Relaxed structures: Pd6GeSi2

Biaxial strain was applied to Pd6GeSi2 in the (0001) plane. Positive strain is tensile. The atoms and the rest of the lattice relaxed, so that the only stress is the imposed one.

Pd6GeSi2 (P-6), -3% biaxial strain in the (0001) plane, relaxed in PBE (VASP):
{"group": "P3", "cell": {"a": 6.425, "c": 3.67}, "sites": [["Ge", "1a", 0, 0, 0.001], ["Pd", "3d", 0.0755, 0.4085, 0.9998], ["Pd", "3d", 0.3562, 0.2819, 0.4999], ["Si", "1b", "1/3", "2/3", 0.4999], ["Si", "1c", "2/3", "1/3", 0.9999]]}

Pd6GeSi2 (P-6), -1.5% biaxial strain in the (0001) plane, relaxed in PBE (VASP):
{"group": "P-6", "cell": {"a": 6.524, "c": 3.583}, "sites": [["Ge", "1f", "2/3", "1/3", 0.5], ["Pd", "3j", 0.0263, 0.6176, 0], ["Pd", "3k", 0.2602, 0.003, 0.5], ["Si", "1a", 0, 0, 0], ["Si", "1d", "1/3", "2/3", 0.5]]}

Pd6GeSi2 (P-6), +1.5% biaxial strain in the (0001) plane, relaxed in PBE (VASP):
{"group": "P-6", "cell": {"a": 6.723, "c": 3.411}, "sites": [["Ge", "1e", "2/3", "1/3", 0], ["Pd", "3j", 0.2652, 0.0073, 0], ["Pd", "3k", 0.0295, 0.6212, 0.5], ["Si", "1b", 0, 0, 0.5], ["Si", "1c", "1/3", "2/3", 0]]}

Pd6GeSi2 (P-6), +3% biaxial strain in the (0001) plane, relaxed in PBE (VASP):
{"group": "P-6", "cell": {"a": 6.822, "c": 3.323}, "sites": [["Ge", "1e", "2/3", "1/3", 0], ["Pd", "3j", 0.2681, 0.009, 0], ["Pd", "3k", 0.0304, 0.623, 0.5], ["Si", "1b", 0, 0, 0.5], ["Si", "1c", "1/3", "2/3", 0]]}

Pd6GeSi2 (P-6), +3% biaxial strain in the (0001) plane, other dimensions held, relaxed in PBE (VASP):
{"group": "P3", "cell": {"a": 6.822, "c": 3.499}, "sites": [["Ge", "1a", 0, 0, 0.0069], ["Pd", "3d", 0.0806, 0.4015, 0.9992], ["Pd", "3d", 0.3757, 0.2935, 0.499], ["Si", "1b", "1/3", "2/3", 0.4992], ["Si", "1c", "2/3", "1/3", 0.9994]]}
